Relaxed structures from a DFT study of Cu on Hf's site in HfO2 (Pca21)

They can include metastable forms and reference structures, such as a clean host or a free molecule. Learned potentials proposed many of the starting structures, and made any amorphous part.

A periodic cell (CuHf63O128, charge +2, atomic moments summing to 0.9 μB), relaxed in r2SCAN:
192
Lattice="0 10.0601 10.1175 0 10.0601 -10.1175 -10.4923 10.0601 0" pbc="T T T"
O -1.135 10.189 -8.879
O -3.872 14.949 -8.812
O -6.465 15.287 -8.841
O -9.044 19.866 -8.784
O -1.846 12.894 -8.386
O -7.178 17.961 -8.316
Hf -2.768 11.252 -7.584
Hf -5.436 13.924 -7.562
Hf -8.045 16.25 -7.58
Hf -0.17 8.836 -7.541
O -1.414 10.237 -6.338
O -4.049 14.914 -6.307
O -6.673 15.269 -6.313
O -9.259 19.927 -6.31
O -0.713 7.886 -5.756
O -3.333 12.243 -5.805
O -5.955 12.91 -5.784
O -0.721 12.898 -5.801
O -8.58 17.267 -5.782
O -3.333 17.272 -5.764
O -5.958 17.941 -5.781
O -8.575 22.313 -5.779
Hf -2.462 8.887 -5.05
Hf -5.069 11.235 -5.061
Hf -7.696 13.898 -5.061
Hf -10.312 16.272 -5.068
Hf -10.323 21.287 -5.055
Hf -2.461 13.915 -5.043
Hf -5.082 16.27 -5.035
Hf -7.694 18.942 -5.04
O -1.18 5.233 -3.777
O -3.84 9.871 -3.792
O -1.214 10.239 -3.804
O -6.464 10.254 -3.801
O -9.073 14.907 -3.803
O -3.837 14.899 -3.783
O -6.46 15.267 -3.784
O -1.21 15.258 -3.795
O -9.081 19.933 -3.791
O -3.822 19.926 -3.791
O -6.448 20.314 -3.784
O -9.074 24.963 -3.787
O -4.544 12.236 -3.256
O -7.156 12.901 -3.262
O -1.923 12.901 -3.255
O -9.775 17.266 -3.256
O -1.896 17.92 -3.279
O -9.791 22.293 -3.261
O -1.926 7.869 -3.249
O -4.543 17.264 -3.235
O -7.159 17.955 -3.242
O -7.159 22.976 -3.246
Hf -0.081 3.882 -2.632
Hf -8.035 11.2 -2.595
Hf -2.775 6.187 -2.487
Hf -5.409 8.885 -2.542
Hf -0.182 8.88 -2.532
Hf -2.804 11.233 -2.517
Hf -5.423 13.915 -2.526
Hf -0.177 13.904 -2.52
Hf -8.037 16.294 -2.523
Hf -2.792 16.262 -2.53
Hf -5.414 18.961 -2.513
Hf -8.046 21.292 -2.521
O -1.547 20.163 -1.366
O -4.061 9.868 -1.258
O -1.433 10.22 -1.268
O -6.696 10.27 -1.27
O -9.271 14.931 -1.274
O -4.048 14.891 -1.251
O -6.631 15.325 -1.26
O -1.426 15.264 -1.263
O -9.307 19.922 -1.258
O -4.09 19.972 -1.253
O -6.688 20.311 -1.257
O -9.292 24.958 -1.263
O -1.392 4.92 -1.233
O -0.743 7.804 -0.765
O -8.751 12.429 -0.815
O -3.311 7.165 -0.692
O -5.943 7.907 -0.726
O -3.375 12.247 -0.727
O -10.212 12.535 -0.735
O -6.087 12.886 -0.731
O -0.73 12.898 -0.726
O -8.572 17.261 -0.699
O -3.326 17.272 -0.738
O -0.704 17.913 -0.708
O -5.95 17.961 -0.704
O -8.58 22.297 -0.722
O -3.203 22.316 -0.729
O -5.926 22.98 -0.721
O -8.576 27.329 -0.723
Hf -5.107 6.223 0.013
Hf -7.666 8.859 -0.017
Hf -2.462 8.883 0.008
Hf -5.086 11.24 0.009
Hf -2.46 13.917 0.009
Hf -10.319 16.256 0.025
Hf -5.041 16.297 0.001
Hf -7.693 18.949 0.013
Hf -2.442 18.953 -0.012
Hf -10.32 21.294 0.007
Hf -5.062 21.304 0.014
Hf -7.698 23.972 0.002
Hf -10.327 26.304 0.005
Hf -2.602 3.908 0.111
Hf -7.635 14.073 0.051
Cu -10 11.019 0.349
O -1.238 5.231 1.276
O -3.834 9.886 1.26
O -1.205 10.237 1.25
O -6.457 10.257 1.274
O -9.099 14.886 1.289
O -3.834 14.91 1.28
O -6.454 15.311 1.273
O -1.213 15.279 1.271
O -9.066 19.936 1.272
O -3.779 19.971 1.272
O -6.414 20.31 1.265
O -9.074 24.948 1.265
O -4.549 7.229 1.814
O -1.917 7.9 1.81
O -4.55 12.245 1.806
O -7.174 12.937 1.797
O -1.918 12.913 1.808
O -9.787 17.263 1.802
O -4.521 17.281 1.805
O -7.163 17.96 1.841
O -1.909 17.959 1.837
O -9.785 22.289 1.813
O -4.479 22.359 1.772
O -7.145 22.966 1.801
O -9.787 27.3 1.822
O -9.766 12.134 1.902
Hf -5.41 8.898 2.549
Hf -0.168 8.895 2.533
Hf -2.794 11.236 2.532
Hf -0.173 13.91 2.532
Hf -2.794 16.264 2.548
Hf -5.404 18.949 2.543
Hf -8.032 21.292 2.531
Hf -0.185 3.868 2.552
Hf -2.799 6.248 2.573
Hf -7.968 11.257 2.605
Hf -5.406 13.926 2.555
Hf -8.052 16.29 2.571
O -1.421 5.195 3.79
O -4.03 9.882 3.795
O -6.64 10.243 3.822
O -1.407 10.249 3.775
O -9.296 14.912 3.809
O -4.035 14.902 3.816
O -6.658 15.282 3.799
O -1.418 15.273 3.81
O -9.274 19.917 3.812
O -4.032 19.943 3.792
O -6.653 20.303 3.793
O -9.285 24.959 3.793
O -0.711 7.871 4.312
O -3.32 12.241 4.344
O -5.962 12.901 4.325
O -0.7 12.918 4.341
O -3.332 17.266 4.343
O -8.563 22.286 4.311
O -8.576 17.261 4.355
O -5.943 17.947 4.357
Hf -10.319 21.291 5.04
Hf -2.432 8.893 5.068
Hf -5.058 11.237 5.083
Hf -7.691 13.94 5.078
Hf -2.438 13.906 5.084
Hf -10.33 16.275 5.095
Hf -5.059 16.268 5.084
Hf -7.686 18.936 5.06
O -1.184 10.242 6.294
O -6.442 15.275 6.326
O -3.797 14.904 6.354
O -9.069 19.903 6.366
O -9.718 22.312 6.774
O -4.518 12.253 6.862
O -1.825 12.897 6.895
O -9.79 17.264 6.885
O -4.513 17.251 6.899
O -7.146 17.943 6.872
Hf -0.202 8.901 7.646
Hf -2.771 11.221 7.583
Hf -5.419 13.914 7.595
Hf -8.055 16.267 7.591
O -4.072 14.916 8.887
O -6.675 15.285 8.86
O -9.296 19.993 8.947

A periodic cell (CuHf63O128, charge +4, atomic moments summing to 0.9 μB), relaxed in r2SCAN:
192
Lattice="0 10.0601 10.1175 0 10.0601 -10.1175 -10.4923 10.0601 0" pbc="T T T"
O -6.452 15.282 -8.851
O -9.112 20.02 -8.882
O -1.181 10.154 -8.82
O -3.846 14.907 -8.838
O -1.705 12.864 -8.37
O -7.173 17.97 -8.29
Hf -2.772 11.262 -7.575
Hf -5.429 13.921 -7.573
Hf -8.032 16.246 -7.592
Hf -0.174 8.799 -7.505
O -9.246 19.938 -6.361
O -1.409 10.241 -6.333
O -4.039 14.91 -6.319
O -6.661 15.273 -6.322
O -8.668 22.361 -5.987
O -3.334 12.243 -5.807
O -5.95 12.908 -5.786
O -0.737 12.914 -5.822
O -8.582 17.268 -5.79
O -3.339 17.277 -5.779
O -5.948 17.933 -5.775
O -0.712 7.889 -5.743
Hf -5.07 11.229 -5.065
Hf -7.684 13.899 -5.073
Hf -10.307 16.263 -5.079
Hf -10.326 21.291 -5.07
Hf -2.474 8.88 -5.045
Hf -2.475 13.901 -5.022
Hf -5.078 16.256 -5.039
Hf -7.681 18.909 -5.027
O -1.201 5.252 -3.811
O -3.848 9.866 -3.794
O -1.211 10.248 -3.809
O -6.473 10.252 -3.804
O -9.07 14.911 -3.822
O -3.842 14.887 -3.79
O -6.46 15.258 -3.788
O -1.207 15.256 -3.801
O -9.075 19.94 -3.826
O -3.81 19.93 -3.779
O -6.432 20.292 -3.792
O -9.06 24.963 -3.784
O -4.542 12.232 -3.261
O -1.915 12.899 -3.258
O -1.902 17.916 -3.259
O -9.755 22.312 -3.322
O -7.135 22.939 -3.29
O -1.928 7.884 -3.24
O -7.175 12.898 -3.246
O -9.768 17.258 -3.249
O -4.531 17.255 -3.24
O -7.148 17.944 -3.239
Hf -0.093 3.919 -2.675
Hf -8.02 11.174 -2.621
Hf -2.783 6.196 -2.506
Hf -5.409 8.879 -2.54
Hf -0.18 8.882 -2.54
Hf -2.801 11.225 -2.519
Hf -5.425 13.902 -2.528
Hf -0.16 13.901 -2.526
Hf -2.796 16.229 -2.535
Hf -8.026 16.281 -2.528
Hf -5.393 18.948 -2.514
Hf -8.029 21.275 -2.527
O -1.391 5.051 -1.259
O -4.048 9.86 -1.262
O -1.419 10.227 -1.271
O -6.685 10.266 -1.265
O -9.251 14.882 -1.271
O -4.035 14.874 -1.264
O -6.615 15.327 -1.261
O -1.4 15.279 -1.269
O -9.281 19.912 -1.281
O -4.004 19.938 -1.251
O -6.642 20.307 -1.267
O -9.27 24.942 -1.267
O -0.452 2.829 -0.78
O -3.312 7.168 -0.698
O -0.722 7.838 -0.746
O -5.94 7.888 -0.727
O -3.37 12.239 -0.723
O -8.678 12.315 -0.675
O -6.078 12.892 -0.726
O -0.718 12.893 -0.74
O -8.561 17.231 -0.69
O -3.317 17.229 -0.731
O -5.928 17.957 -0.705
O -0.679 17.958 -0.69
O -8.57 22.287 -0.744
O -3.216 22.3 -0.718
O -5.921 22.962 -0.73
O -8.549 27.293 -0.696
Hf -5.084 6.189 -0.014
Hf -7.637 8.833 0.001
Hf -2.453 8.885 0.005
Cu -10.446 10.193 -0.02
Hf -5.074 11.233 -0.001
O -9.96 12.299 -0.048
Hf -2.444 13.912 0.003
Hf -7.628 14.068 0.048
Hf -10.321 16.267 0
Hf -5.049 16.268 0
Hf -7.677 18.945 0.004
Hf -2.514 18.877 0.049
Hf -10.311 21.283 -0.002
Hf -5.047 21.294 0.01
Hf -7.688 23.954 0.003
Hf -10.303 26.286 0.002
Hf -2.529 3.891 0.078
O -1.277 5.278 1.273
O -3.829 9.876 1.261
O -6.43 10.217 1.275
O -1.199 10.243 1.255
O -9.159 14.817 1.305
O -3.849 14.886 1.268
O -6.476 15.281 1.281
O -1.205 15.263 1.26
O -9.063 19.922 1.256
O -3.798 19.955 1.285
O -6.416 20.306 1.258
O -9.07 24.95 1.257
O -4.553 7.199 1.794
O -1.926 7.917 1.83
O -4.577 12.226 1.811
O -7.271 12.879 1.776
O -1.923 12.907 1.808
O -9.802 17.235 1.81
O -4.525 17.274 1.785
O -7.166 17.949 1.83
O -1.923 17.912 1.84
O -9.775 22.288 1.801
O -4.45 22.354 1.772
O -7.135 22.96 1.8
O -9.774 27.316 1.805
Hf -2.837 6.266 2.541
Hf -5.38 8.864 2.549
Hf -0.166 8.894 2.531
Hf -2.794 11.233 2.528
Hf -0.17 13.903 2.527
Hf -2.809 16.23 2.543
Hf -5.406 18.941 2.54
Hf -8.036 21.285 2.526
Hf -0.272 4.053 2.639
Hf -7.886 11.146 2.595
Hf -5.428 13.897 2.561
Hf -8.06 16.294 2.571
O -1.43 5.244 3.796
O -4.028 9.875 3.805
O -6.624 10.225 3.819
O -1.408 10.258 3.791
O -4.064 14.884 3.802
O -9.311 14.956 3.838
O -6.689 15.25 3.8
O -1.418 15.269 3.792
O -9.278 19.932 3.785
O -4.026 19.941 3.791
O -6.647 20.303 3.787
O -9.276 24.958 3.781
O -3.327 12.241 4.342
O -5.996 12.861 4.308
O -8.575 17.275 4.342
O -3.333 17.251 4.344
O -5.944 17.935 4.341
O -8.571 22.281 4.335
O -0.699 7.902 4.357
O -0.695 12.927 4.357
Hf -7.678 18.938 5.039
Hf -10.322 21.293 5.042
Hf -2.453 8.895 5.056
Hf -5.038 11.232 5.092
Hf -7.715 13.907 5.064
Hf -2.449 13.915 5.065
Hf -10.315 16.302 5.118
Hf -5.07 16.259 5.08
O -1.207 10.249 6.335
O -3.813 14.896 6.338
O -6.449 15.259 6.319
O -9.085 19.9 6.306
O -4.486 12.235 6.88
O -1.849 12.92 6.891
O -9.768 17.242 6.893
O -4.528 17.246 6.891
O -7.152 17.943 6.866
O -9.744 22.289 6.854
Hf -0.192 8.841 7.529
Hf -2.77 11.25 7.59
Hf -5.413 13.91 7.587
Hf -8.015 16.246 7.599
O -9.227 19.856 8.804
O -1.387 10.168 8.886
O -4.038 14.889 8.867
O -6.645 15.261 8.851

A periodic cell (CuHf63O128, charge -3), relaxed in r2SCAN:
192
Lattice="0 10.0601 10.1175 0 10.0601 -10.1175 -10.4923 10.0601 0" pbc="T T T"
O -3.853 14.913 -8.853
O -6.458 15.275 -8.86
O -1.323 10.236 -8.829
O -9.026 19.855 -8.764
O -7.137 17.921 -8.281
O -1.958 12.964 -8.244
Hf -0.164 8.97 -7.654
Hf -2.775 11.208 -7.625
Hf -5.416 13.918 -7.593
Hf -8.052 16.276 -7.579
O -1.392 10.278 -6.313
O -4.044 14.905 -6.323
O -6.666 15.271 -6.325
O -9.272 19.898 -6.275
O -0.704 7.899 -5.773
O -3.314 12.226 -5.751
O -5.939 12.914 -5.788
O -8.561 17.249 -5.754
O -3.334 17.27 -5.786
O -5.952 17.949 -5.762
O -0.699 12.979 -5.658
O -8.498 22.239 -5.612
Hf -2.425 8.894 -5.069
Hf -5.061 11.237 -5.058
Hf -10.325 16.279 -5.058
Hf -5.073 16.268 -5.053
Hf -10.3 21.314 -5.072
Hf -7.692 13.909 -5.045
Hf -2.462 13.916 -5.037
Hf -7.707 18.949 -5.049
O -1.213 5.222 -3.803
O -3.818 9.878 -3.803
O -6.438 10.228 -3.808
O -1.2 10.263 -3.797
O -9.054 14.927 -3.804
O -3.831 14.919 -3.788
O -6.445 15.289 -3.793
O -1.205 15.281 -3.783
O -9.082 19.931 -3.773
O -3.825 19.939 -3.793
O -6.457 20.316 -3.791
O -9.074 24.974 -3.771
O -7.133 12.908 -3.277
O -1.905 17.917 -3.298
O -1.919 7.902 -3.245
O -4.535 12.233 -3.244
O -1.94 12.938 -3.205
O -9.797 17.274 -3.245
O -4.547 17.277 -3.248
O -7.178 17.954 -3.234
O -9.81 22.287 -3.201
O -7.172 23.002 -3.206
Hf -0.196 3.825 -2.517
Hf -2.798 6.214 -2.534
Hf -5.42 8.898 -2.523
Hf -0.172 8.9 -2.531
Hf -8.09 11.229 -2.481
Hf -2.792 11.234 -2.532
Hf -5.427 13.914 -2.524
Hf -0.18 13.925 -2.518
Hf -8.051 16.263 -2.526
Hf -2.792 16.286 -2.517
Hf -5.427 18.955 -2.521
Hf -8.055 21.307 -2.528
O -1.56 20.147 -1.387
O -1.429 5.293 -1.265
O -4.017 9.871 -1.272
O -6.594 10.302 -1.265
O -1.413 10.258 -1.271
O -9.309 14.932 -1.272
O -4.043 14.908 -1.263
O -6.672 15.283 -1.27
O -1.425 15.277 -1.262
O -9.297 19.939 -1.264
O -4.116 19.962 -1.264
O -6.699 20.308 -1.265
O -9.292 24.953 -1.253
O -0.826 2.905 -0.85
O -8.51 12.311 -0.827
O -3.341 7.22 -0.725
O -5.96 7.896 -0.734
O -0.703 7.91 -0.709
O -3.318 12.228 -0.715
O -0.707 12.925 -0.705
O -5.907 12.955 -0.694
O -8.589 17.271 -0.717
O -3.342 17.275 -0.724
O -5.966 17.946 -0.712
O -0.695 17.925 -0.701
O -8.576 22.293 -0.704
O -3.365 22.295 -0.709
O -5.964 22.987 -0.718
O -8.543 27.267 -0.654
Hf -2.427 3.847 -0.005
Hf -5.084 6.217 0.002
Hf -7.74 8.941 -0.008
Hf -2.452 8.893 -0.004
Hf -5.075 11.237 -0.007
Hf -7.714 13.904 -0.003
Hf -2.457 13.921 0
Hf -10.341 16.262 -0.002
Hf -5.072 16.267 0.003
Hf -7.711 18.944 0.001
Hf -2.437 18.985 0.018
Hf -10.325 21.3 -0.002
Hf -5.1 21.3 0.007
Hf -7.7 23.989 0.001
Hf -10.314 26.333 0.03
Cu -10.249 11.967 0.4
O -1.228 5.237 1.26
O -3.83 9.878 1.258
O -6.44 10.241 1.258
O -1.212 10.252 1.253
O -9.096 14.89 1.279
O -3.834 14.905 1.261
O -6.456 15.29 1.274
O -1.211 15.26 1.264
O -9.092 19.93 1.251
O -3.896 19.913 1.254
O -6.485 20.309 1.263
O -9.076 24.947 1.279
O -4.534 7.212 1.801
O -1.924 7.888 1.803
O -4.552 12.237 1.819
O -7.188 12.906 1.807
O -1.928 12.912 1.806
O -9.79 17.261 1.813
O -4.549 17.259 1.819
O -7.176 17.945 1.813
O -1.898 17.913 1.812
O -9.795 22.29 1.805
O -4.55 22.286 1.815
O -7.162 22.975 1.8
O -9.798 27.31 1.839
O -9.816 12.173 2.286
Hf -2.804 6.198 2.525
Hf -5.43 8.882 2.531
Hf -0.18 8.886 2.52
Hf -8.057 11.197 2.548
Hf -2.807 11.234 2.53
Hf -5.44 13.914 2.531
Hf -0.174 13.917 2.532
Hf -8.053 16.257 2.539
Hf -2.793 16.272 2.531
Hf -5.426 18.952 2.523
Hf -8.047 21.294 2.518
Hf -0.2 3.867 2.586
O -1.427 5.234 3.805
O -4.043 9.876 3.792
O -6.653 10.237 3.799
O -1.421 10.241 3.77
O -9.283 14.91 3.825
O -4.055 14.905 3.788
O -6.669 15.28 3.797
O -1.422 15.282 3.786
O -9.284 19.937 3.759
O -4.025 19.927 3.783
O -6.658 20.314 3.785
O -9.304 24.964 3.799
O -0.699 7.888 4.32
O -3.336 12.235 4.328
O -5.946 12.926 4.346
O -0.718 12.916 4.313
O -8.574 17.273 4.347
O -3.325 17.265 4.346
O -5.948 17.949 4.333
O -8.57 22.308 4.3
Hf -10.316 21.292 5.041
Hf -2.438 8.885 5.071
Hf -5.073 11.236 5.062
Hf -7.695 13.921 5.091
Hf -2.454 13.92 5.051
Hf -10.319 16.287 5.098
Hf -5.076 16.27 5.06
Hf -7.697 18.963 5.067
O -1.196 10.261 6.286
O -3.831 14.912 6.316
O -6.445 15.282 6.325
O -9.089 19.964 6.261
O -1.941 12.912 6.812
O -9.775 22.325 6.798
O -4.563 12.244 6.859
O -9.787 17.276 6.894
O -4.545 17.273 6.864
O -7.162 17.946 6.862
Hf -2.787 11.236 7.61
Hf -5.416 13.923 7.596
Hf -8.054 16.29 7.621
Hf -0.16 8.95 7.66
O -9.103 19.762 8.746
O -4.039 14.915 8.847
O -6.658 15.282 8.851

A periodic cell (CuHf31O64, charge -3), relaxed in r2SCAN:
96
Lattice="10.4923 0 0 5.2462 -10.0601 0 5.2462 0 -10.1175" pbc="T T T"
Hf 15.894 -8.888 -10.116
Hf 13.258 -6.225 -10.109
Hf 18.578 -6.222 -10.109
Hf 15.914 -3.868 -10.087
Hf 10.64 -3.84 -10.106
Hf 13.297 -1.156 -10.093
Hf 7.988 -1.124 -10.113
O 14.516 -9.877 -8.867
O 11.857 -0.214 -8.867
O 19.688 -9.901 -8.835
O 11.888 -5.231 -8.839
O 17.135 -5.233 -8.833
O 9.265 -4.821 -8.844
O 14.524 -4.846 -8.832
O 6.698 -0.281 -8.756
O 16.443 -7.907 -8.288
O 8.555 -7.171 -8.257
O 13.823 -7.219 -8.311
O 5.939 -2.874 -8.278
O 11.203 -2.869 -8.284
O 8.593 -2.199 -8.278
O 13.829 -2.211 -8.291
O 11.213 -7.886 -7.931
Hf 12.884 -8.903 -7.591
Hf 18.226 -8.918 -7.636
Hf 15.563 -6.214 -7.587
Hf 7.686 -3.862 -7.581
Hf 12.944 -3.87 -7.573
Hf 10.303 -1.173 -7.603
Hf 5.082 -1.106 -7.641
Hf 10.308 -6.217 -7.548
O 11.73 -0.203 -6.354
O 14.338 -9.884 -6.338
O 9.1 -9.849 -6.312
O 6.439 -5.22 -6.307
O 11.705 -5.223 -6.291
O 9.063 -4.831 -6.295
O 14.323 -4.844 -6.311
O 6.454 -0.206 -6.274
O 7.186 -7.895 -5.792
O 15.044 -7.199 -5.781
O 7.169 -2.86 -5.759
O 12.418 -2.863 -5.751
O 4.543 -2.165 -5.767
O 9.801 -2.168 -5.769
O 9.8 -7.157 -5.682
O 12.481 -7.945 -5.614
Hf 15.932 -8.896 -5.087
Hf 13.305 -1.162 -5.055
Hf 10.676 -8.871 -5.047
Hf 8.032 -6.216 -5.026
Hf 13.305 -6.21 -5.021
Hf 5.415 -3.845 -5.04
Hf 10.664 -3.85 -5.03
Hf 8.049 -1.167 -5.048
O 9.291 -9.883 -3.798
O 14.54 -9.854 -3.817
O 6.694 -5.178 -3.783
O 11.915 -5.214 -3.774
O 9.3 -4.839 -3.772
O 14.544 -4.849 -3.78
O 6.665 -0.198 -3.77
O 11.889 -0.171 -3.836
O 5.956 -7.85 -3.321
O 8.581 -2.187 -3.275
O 11.176 -7.901 -3.2
O 8.579 -7.204 -3.236
O 13.811 -7.19 -3.208
O 11.188 -2.853 -3.223
O 5.941 -2.839 -3.235
O 3.318 -2.169 -3.239
Hf 7.637 -8.879 -2.474
Hf 12.945 -8.899 -2.515
Hf 5.071 -6.232 -2.457
Hf 10.311 -6.21 -2.507
Hf 7.7 -3.837 -2.506
Hf 12.934 -3.843 -2.496
Hf 5.064 -1.151 -2.508
Hf 10.329 -1.134 -2.48
O 14.203 -10.013 -1.36
O 9.098 -9.827 -1.261
O 6.443 -5.163 -1.258
O 11.702 -5.226 -1.256
O 3.828 -4.763 -1.258
O 9.064 -4.847 -1.254
O 1.334 -0.333 -1.329
O 6.411 -0.173 -1.259
O 7.222 -7.807 -0.815
O 12.422 -7.91 -0.686
O 9.827 -7.167 -0.683
O 4.512 -7.073 -0.719
O 1.927 -2.898 -0.659
O 7.149 -2.839 -0.709
O 9.79 -2.207 -0.705
O 4.528 -2.145 -0.701
Cu 5.255 -8.852 -0.247

A periodic cell (CuHf63O128, charge -1, atomic moments summing to 1.9 μB), relaxed in r2SCAN:
192
Lattice="0 10.0601 10.1175 0 10.0601 -10.1175 -10.4923 10.0601 0" pbc="T T T"
O -1.188 10.286 -8.911
O -3.833 14.898 -8.853
O -6.454 15.279 -8.848
O -9.075 19.965 -8.847
O -1.927 12.944 -8.254
O -7.183 17.963 -8.288
Hf -0.174 8.928 -7.628
Hf -2.778 11.229 -7.604
Hf -5.42 13.913 -7.579
Hf -8.049 16.272 -7.57
O -1.404 10.25 -6.343
O -4.046 14.9 -6.32
O -6.671 15.268 -6.317
O -9.276 19.921 -6.324
O -0.703 7.889 -5.774
O -3.321 12.223 -5.768
O -5.948 12.911 -5.765
O -8.575 17.251 -5.759
O -3.342 17.265 -5.787
O -5.959 17.94 -5.777
O -8.567 22.289 -5.754
O -0.701 12.928 -5.742
Hf -2.438 8.882 -5.063
Hf -5.068 11.225 -5.052
Hf -7.704 18.939 -5.051
Hf -10.316 21.292 -5.062
Hf -7.703 13.908 -5.036
Hf -2.455 13.905 -5.043
Hf -10.331 16.263 -5.035
Hf -5.076 16.261 -5.048
O -1.2 5.196 -3.767
O -3.824 9.865 -3.794
O -6.445 10.234 -3.79
O -1.207 10.241 -3.806
O -9.068 14.902 -3.782
O -3.829 14.902 -3.79
O -6.449 15.268 -3.787
O -1.201 15.258 -3.784
O -9.084 19.93 -3.795
O -3.834 19.92 -3.793
O -6.461 20.304 -3.789
O -9.075 24.963 -3.779
O -1.918 7.873 -3.252
O -1.906 17.903 -3.3
O -4.543 12.228 -3.243
O -7.172 12.908 -3.223
O -1.926 12.909 -3.233
O -9.791 17.262 -3.237
O -4.549 17.26 -3.244
O -7.176 17.939 -3.247
O -9.798 22.284 -3.242
O -7.177 22.976 -3.24
Hf -0.171 3.792 -2.464
Hf -2.789 6.183 -2.512
Hf -5.417 8.877 -2.521
Hf -0.179 8.881 -2.528
Hf -8.084 11.214 -2.479
Hf -2.8 11.227 -2.525
Hf -5.429 13.906 -2.516
Hf -0.178 13.908 -2.517
Hf -8.048 16.254 -2.52
Hf -2.793 16.266 -2.523
Hf -5.434 18.942 -2.52
Hf -8.052 21.29 -2.522
O -1.562 20.148 -1.382
O -4.038 9.867 -1.264
O -1.424 10.236 -1.272
O -6.64 10.251 -1.26
O -9.283 14.902 -1.251
O -4.049 14.893 -1.256
O -6.668 15.272 -1.259
O -1.426 15.263 -1.259
O -9.306 19.93 -1.264
O -4.122 19.948 -1.256
O -6.702 20.298 -1.257
O -9.294 24.956 -1.254
O -1.42 5.178 -1.239
O -0.681 2.812 -0.663
O -3.33 7.198 -0.718
O -5.957 7.883 -0.717
O -0.717 7.87 -0.724
O -8.573 12.223 -0.672
O -3.336 12.228 -0.716
O -5.963 12.911 -0.706
O -0.714 12.909 -0.712
O -8.587 17.26 -0.714
O -3.342 17.268 -0.731
O -5.97 17.935 -0.714
O -0.71 17.912 -0.709
O -8.584 22.295 -0.715
O -3.34 22.279 -0.709
O -5.965 22.974 -0.721
O -8.563 27.305 -0.699
Hf -2.418 3.799 0.03
Hf -5.074 6.196 -0.001
Hf -7.72 8.906 -0.011
Hf -2.456 8.881 0.004
Hf -5.076 11.228 0.007
Hf -7.703 13.917 0.022
Hf -2.457 13.912 0.009
Hf -10.325 16.255 0.012
Hf -5.074 16.262 0.004
Hf -7.708 18.936 0.008
Hf -2.448 18.965 -0.005
Hf -10.324 21.293 0.004
Hf -5.092 21.296 0.01
Hf -7.703 23.979 0.009
Hf -10.319 26.325 0.016
Cu -10.16 11.347 0.22
O -1.207 5.23 1.284
O -3.833 9.872 1.263
O -6.453 10.249 1.269
O -1.21 10.243 1.254
O -9.081 14.901 1.281
O -3.825 14.91 1.271
O -6.453 15.28 1.273
O -1.208 15.281 1.277
O -9.08 19.935 1.263
O -3.833 19.934 1.265
O -6.456 20.299 1.27
O -9.075 24.962 1.281
O -4.548 7.202 1.808
O -1.923 7.884 1.806
O -4.543 12.238 1.813
O -7.162 12.923 1.828
O -1.92 12.914 1.815
O -9.784 17.268 1.809
O -4.535 17.266 1.812
O -7.164 17.945 1.821
O -1.912 17.969 1.831
O -9.789 22.293 1.812
O -4.537 22.294 1.817
O -7.158 22.968 1.806
O -9.784 27.34 1.811
O -9.777 12.241 1.938
Hf -2.802 6.198 2.531
Hf -5.425 8.881 2.534
Hf -0.178 8.885 2.529
Hf -8.024 11.233 2.544
Hf -2.802 11.232 2.536
Hf -5.416 13.92 2.542
Hf -0.174 13.914 2.543
Hf -8.047 16.27 2.548
Hf -2.79 16.275 2.544
Hf -5.413 18.946 2.539
Hf -8.043 21.293 2.535
Hf -0.186 3.881 2.563
O -1.43 5.219 3.81
O -4.045 9.875 3.792
O -6.659 10.243 3.803
O -1.416 10.241 3.775
O -9.292 14.915 3.816
O -4.042 14.907 3.799
O -6.666 15.277 3.8
O -1.422 15.274 3.81
O -9.283 19.929 3.788
O -4.028 19.927 3.791
O -6.657 20.307 3.795
O -9.3 24.966 3.806
O -0.705 7.88 4.319
O -3.33 12.232 4.345
O -5.956 12.914 4.343
O -0.71 12.908 4.339
O -3.329 17.264 4.345
O -5.948 17.943 4.344
O -8.573 22.297 4.328
O -8.573 17.268 4.354
Hf -2.442 8.879 5.063
Hf -5.075 11.232 5.07
Hf -7.697 13.922 5.078
Hf -2.443 13.908 5.083
Hf -10.327 16.283 5.095
Hf -5.069 16.264 5.072
Hf -7.691 18.954 5.074
Hf -10.317 21.284 5.059
O -1.199 10.244 6.288
O -3.825 14.901 6.326
O -6.449 15.272 6.326
O -9.074 19.937 6.316
O -4.56 12.234 6.863
O -1.921 12.903 6.885
O -9.787 17.264 6.889
O -4.535 17.253 6.877
O -7.159 17.939 6.872
O -9.78 22.289 6.855
Hf -0.184 8.923 7.641
Hf -2.801 11.212 7.602
Hf -5.419 13.912 7.596
Hf -8.05 16.271 7.607
O -4.048 14.899 8.849
O -9.245 19.889 8.845
O -6.667 15.271 8.857
